Computed properties of Hf2Zr2N3 (R3m)

The starting structure is that of Hf4N3 (R3m), with 1/2 of the Hf replaced by Zr in one ordered arrangement.

PBE: plane-wave DFT, gave the structure
PET-MAD-S 1.6: machine-learned potential, relaxed for itself

Computing times, on virtual CPUs of a shared Intel Xeon (Granite Rapids) server
Method | k-points | One run
PBE | 12×12×12 | 2.3 min on 2 CPUs
r2SCAN | 12×12×12 | 1.9 min on 2 CPUs
PET-MAD-S 1.6 | n/a | under 1 s on 1 CPU
One run is the wall time to compute the 7-atom cell from scratch, at fixed geometry with those k-points, plus any analysis of its bands, orbitals and charges, which differs between methods.

The density of states is a broadened average over interpolated bands, and can be 20% or more from the value at the Fermi level itself.

The crystal is trigonal (R3m). Its primitive cell in JSON:
{"lattice_angstrom": [[1.6101, 2.7888, 0.0], [-1.6101, 2.7888, 0.0], [0.0, -1.8592, 10.6518]], "species": ["N", "N", "N", "Zr", "Zr", "Hf", "Hf"], "fractional": [[0.4992, 0.4992, 0.4976], [0.998, 0.998, 0.9941], [0.0864, 0.0864, 0.2591], [0.3744, 0.3744, 0.1233], [0.6251, 0.6251, 0.8754], [0.2082, 0.2082, 0.6247], [0.7936, 0.7936, 0.3808]]}

At 0 K, PBE finds no imaginary vibration at the zone centre, though PET-MAD-S 1.6 finds it unstable against strain.

Formation energy (eV/atom): PBE gives −1.458, PET-MAD-S 1.6 gives −1.679
Volume per atom (Å³): PBE gives 13.67, PET-MAD-S 1.6 gives 13.59
Density of states at E_F (states/eV per atom): PBE gives 0.65
Highest phonon at Γ (cm⁻¹): PBE gives 536, PET-MAD-S 1.6 gives 572

It has no band gap in PBE, and the states at the Fermi level are mainly Zr d and Hf d.